Relaxed structures: Al6P2As3Sb

One point defect at a time was put into Al6P2As3Sb: Al vacancy (site 5 of 6); P-on-As antisite (site 3 of 3); P-on-Sb antisite. The perfect cell has 48 atoms. Its lattice was held, and the atoms relaxed.

A neutral Al vacancy (site 5 of 6) in Al6P2As3Sb (P3m1), 48-atom cell, spin-polarized, relaxed in r2SCAN:
{"group": "P3m1", "cell": {"a": 8.028, "c": 19.863}, "sites": [["Al", "1a", 0, 0, 0.005], ["Al", "1a", 0, 0, 0.6809], ["Al", "1b", "1/3", "2/3", 0.1616], ["Al", "1b", "1/3", "2/3", 0.4872], ["Al", "1b", "1/3", "2/3", 0.8381], ["Al", "3d", 0, 0.5, 0.6811], ["Al", "3d", 0.0002, 0.5001, 0.0046], ["Al", "3d", 0.3331, 0.1666, 0.838], ["Al", "3d", 0.3349, 0.1675, 0.4833], ["Al", "3d", 0.3374, 0.1687, 0.1622], ["Al", "3d", 0.5037, 0.0074, 0.3287], ["As", "1a", 0, 0, 0.1981], ["As", "1a", 0, 0, 0.8799], ["As", "1b", "1/3", "2/3", 0.3655], ["As", "3d", 0.0008, 0.5004, 0.2036], ["As", "3d", 0.3135, 0.1568, 0.3629], ["As", "3d", 0.5, 0.0001, 0.8797], ["P", "1b", "1/3", "2/3", 0.0409], ["P", "1b", "1/3", "2/3", 0.7173], ["P", "3d", 0.3333, 0.1667, 0.7173], ["P", "3d", 0.3334, 0.1667, 0.041], ["Sb", "1a", 0, 0, 0.5459], ["Sb", "3d", 0.5004, 0.0007, 0.5461]]}

A neutral Al vacancy (site 5 of 6) in Al6P2As3Sb (P3m1), 48-atom cell, spin-polarized, relaxed in PBEsol:
{"group": "P3m1", "cell": {"a": 8.015, "c": 19.808}, "sites": [["Al", "1a", 0, 0, 0.0056], ["Al", "1a", 0, 0, 0.6815], ["Al", "1b", "1/3", "2/3", 0.1624], ["Al", "1b", "1/3", "2/3", 0.4858], ["Al", "1b", "1/3", "2/3", 0.8384], ["Al", "3d", 0.0001, 0.5, 0.0057], ["Al", "3d", 0.3294, 0.1647, 0.1628], ["Al", "3d", 0.3333, 0.1666, 0.8384], ["Al", "3d", 0.3338, 0.1669, 0.4814], ["Al", "3d", 0.5001, 0.0002, 0.6814], ["Al", "3d", 0.5048, 0.0097, 0.3281], ["As", "1a", 0, 0, 0.2082], ["As", "1a", 0, 0, 0.88], ["As", "1b", "1/3", "2/3", 0.3639], ["As", "3d", 0.3023, 0.1512, 0.3602], ["As", "3d", 0.5, 0, 0.8801], ["As", "3d", 0.5004, 0.0007, 0.2031], ["P", "1b", "1/3", "2/3", 0.0413], ["P", "1b", "1/3", "2/3", 0.717], ["P", "3d", 0.3327, 0.1663, 0.0413], ["P", "3d", 0.3335, 0.1667, 0.7172], ["Sb", "1a", 0, 0, 0.5462], ["Sb", "3d", 0.5008, 0.0016, 0.5457]]}

A neutral P-on-As antisite (site 3 of 3) in Al6P2As3Sb (P3m1), 48-atom cell, relaxed in r2SCAN:
{"group": "P3m1", "cell": {"a": 8.028, "c": 19.863}, "sites": [["Al", "1a", 0, 0, 0.0029], ["Al", "1a", 0, 0, 0.3225], ["Al", "1a", 0, 0, 0.6804], ["Al", "1b", "1/3", "2/3", 0.1604], ["Al", "1b", "1/3", "2/3", 0.4914], ["Al", "1b", "1/3", "2/3", 0.8371], ["Al", "3d", 0.0003, 0.5002, 0.326], ["Al", "3d", 0.3273, 0.1636, 0.161], ["Al", "3d", 0.3321, 0.166, 0.4904], ["Al", "3d", 0.3337, 0.1668, 0.837], ["Al", "3d", 0.5, 0, 0.0038], ["Al", "3d", 0.5001, 0.0001, 0.6799], ["As", "1a", 0, 0, 0.8786], ["As", "1b", "1/3", "2/3", 0.3676], ["As", "3d", 0.3317, 0.1659, 0.3664], ["As", "3d", 0.5, 0.0001, 0.8792], ["As", "3d", 0.5001, 0.0002, 0.2019], ["P", "1a", 0, 0, 0.2013], ["P", "1b", "1/3", "2/3", 0.0403], ["P", "1b", "1/3", "2/3", 0.7167], ["P", "3d", 0.3323, 0.1661, 0.0407], ["P", "3d", 0.3336, 0.1668, 0.7167], ["Sb", "1a", 0, 0, 0.5465], ["Sb", "3d", 0.5005, 0.0009, 0.5458]]}

A neutral P-on-As antisite (site 3 of 3) in Al6P2As3Sb (P3m1), 48-atom cell, relaxed in PBEsol:
{"group": "P3m1", "cell": {"a": 8.015, "c": 19.808}, "sites": [["Al", "1a", 0, 0, 0.0029], ["Al", "1a", 0, 0, 0.3221], ["Al", "1a", 0, 0, 0.6809], ["Al", "1b", "1/3", "2/3", 0.1602], ["Al", "1b", "1/3", "2/3", 0.4915], ["Al", "1b", "1/3", "2/3", 0.8371], ["Al", "3d", 0.0003, 0.5001, 0.326], ["Al", "3d", 0.327, 0.1635, 0.1608], ["Al", "3d", 0.3318, 0.1659, 0.4905], ["Al", "3d", 0.3338, 0.1669, 0.837], ["Al", "3d", 0.5, 0.0001, 0.004], ["Al", "3d", 0.5001, 0.0001, 0.6802], ["As", "1a", 0, 0, 0.8785], ["As", "1b", "1/3", "2/3", 0.3675], ["As", "3d", 0.3314, 0.1657, 0.3663], ["As", "3d", 0.5, 0.0001, 0.8793], ["As", "3d", 0.5002, 0.0004, 0.2016], ["P", "1a", 0, 0, 0.201], ["P", "1b", "1/3", "2/3", 0.04], ["P", "1b", "1/3", "2/3", 0.7165], ["P", "3d", 0.3322, 0.1661, 0.0404], ["P", "3d", 0.3337, 0.1668, 0.7166], ["Sb", "1a", 0, 0, 0.5471], ["Sb", "3d", 0.5005, 0.001, 0.5461]]}

A neutral P-on-Sb antisite in Al6P2As3Sb (P3m1), 48-atom cell, relaxed in r2SCAN:
{"group": "P3m1", "cell": {"a": 8.028, "c": 19.863}, "sites": [["Al", "1a", 0, 0, 0.0029], ["Al", "1a", 0, 0, 0.326], ["Al", "1a", 0, 0, 0.6692], ["Al", "1b", "1/3", "2/3", 0.1611], ["Al", "1b", "1/3", "2/3", 0.4915], ["Al", "1b", "1/3", "2/3", 0.8364], ["Al", "3d", 0.001, 0.5005, 0.6793], ["Al", "3d", 0.312, 0.156, 0.4961], ["Al", "3d", 0.3308, 0.1654, 0.8343], ["Al", "3d", 0.3343, 0.1671, 0.1605], ["Al", "3d", 0.5002, 0.0004, 0.0022], ["Al", "3d", 0.5007, 0.0015, 0.3288], ["As", "1a", 0, 0, 0.2018], ["As", "1a", 0, 0, 0.8782], ["As", "1b", "1/3", "2/3", 0.3681], ["As", "3d", 0.3298, 0.1649, 0.371], ["As", "3d", 0.5003, 0.0006, 0.2037], ["As", "3d", 0.5007, 0.0014, 0.8771], ["P", "1a", 0, 0, 0.5443], ["P", "1b", "1/3", "2/3", 0.04], ["P", "1b", "1/3", "2/3", 0.7165], ["P", "3d", 0.3293, 0.1647, 0.7133], ["P", "3d", 0.3337, 0.1669, 0.0399], ["Sb", "3d", 0.5004, 0.0008, 0.5459]]}

A neutral P-on-Sb antisite in Al6P2As3Sb (P3m1), 48-atom cell, relaxed in PBEsol:
{"group": "P3m1", "cell": {"a": 8.015, "c": 19.808}, "sites": [["Al", "1a", 0, 0, 0.0033], ["Al", "1a", 0, 0, 0.3257], ["Al", "1a", 0, 0, 0.6692], ["Al", "1b", "1/3", "2/3", 0.1609], ["Al", "1b", "1/3", "2/3", 0.4918], ["Al", "1b", "1/3", "2/3", 0.8364], ["Al", "3d", 0.001, 0.5005, 0.6797], ["Al", "3d", 0.3116, 0.1558, 0.4962], ["Al", "3d", 0.3305, 0.1652, 0.8342], ["Al", "3d", 0.3346, 0.1673, 0.1602], ["Al", "3d", 0.5002, 0.0004, 0.0022], ["Al", "3d", 0.5008, 0.0016, 0.3289], ["As", "1a", 0, 0, 0.2013], ["As", "1a", 0, 0, 0.8785], ["As", "1b", "1/3", "2/3", 0.368], ["As", "3d", 0.3296, 0.1648, 0.371], ["As", "3d", 0.5003, 0.0006, 0.2036], ["As", "3d", 0.5008, 0.0017, 0.877], ["P", "1a", 0, 0, 0.5447], ["P", "1b", "1/3", "2/3", 0.0397], ["P", "1b", "1/3", "2/3", 0.7164], ["P", "3d", 0.329, 0.1645, 0.7131], ["P", "3d", 0.3339, 0.1669, 0.0396], ["Sb", "3d", 0.5006, 0.0012, 0.5462]]}
